Crystal record: Ru2PtAl4 (R-3m)

Ru2PtAl4 was modelled from Ir2RhAl4 (R-3m) by replacing Ir by Ru, then replacing Rh by Pt.

Structure relaxed by r2SCAN in our DFT code. Relaxed separately: the hybrid HSE06 (our DFT code), PBEsol (our DFT code) and the machine-learned potential MACE-MPA-0.

Computing times, on virtual CPUs of a shared AMD EPYC server
Method | k-points | One run
r2SCAN (our DFT code) | 10×10×10 | 59 s on 1 CPU
r2SCAN (VASP) | 10×10×10 | not given
PBEsol (our DFT code) | 10×10×10 | 37 s on 1 CPU
LAK (VASP) | 10×10×10 | not given
HSE06 (our DFT code) | 8×8×8 | 36 s on 6 CPUs
MACE-MPA-0 | n/a | under 1 s on 1 CPU
One run is the wall time to compute the 7-atom cell from scratch, at fixed geometry with those k-points, plus any analysis of its bands, orbitals and charges, which differs between methods.

HSE06 tends to make a metal's bands too wide and its moments too large, so a GGA is often nearer to measurement. The density of states is a broadened average over interpolated bands, and can be 20% or more from the value at the Fermi level itself.

The crystal is trigonal (R-3m). Its primitive cell in POSCAR format:
Ru2PtAl4
1.0
2.1151 3.6634 0
-2.1151 3.6634 0
0 -2.4423 6.6876
Al Pt Ru
4 1 2
Direct
0.1309 0.1309 0.3927
0.8691 0.8691 0.6073
0.3869 0.3869 0.1606
0.6131 0.6131 0.8394
0 0 0
0.255 0.255 0.7649
0.745 0.745 0.2351

At 0 K, PBEsol finds no imaginary vibration at the zone centre.

Property | Method and value
Formation energy (eV/atom) | r2SCAN gives −0.698, HSE06 gives −0.789, PBEsol gives −0.628, MACE-MPA-0 gives −0.683
Volume per atom (Å³) | r2SCAN gives 14.81, HSE06 gives 14.66, PBEsol gives 14.72, MACE-MPA-0 gives 14.95
Bulk modulus (GPa) | r2SCAN gives 177, HSE06 gives 180, PBEsol gives 174, MACE-MPA-0 gives 180
Density of states at E_F (states/eV per atom) | r2SCAN gives 0.41, HSE06 gives 0.35, PBEsol gives 0.42
Shear modulus (GPa) | r2SCAN gives 71, PBEsol gives 70, MACE-MPA-0 gives 82
Debye temperature from elasticity (K) | r2SCAN gives 403, PBEsol gives 398, MACE-MPA-0 gives 431

It has no band gap in r2SCAN. It has none in HSE06 either.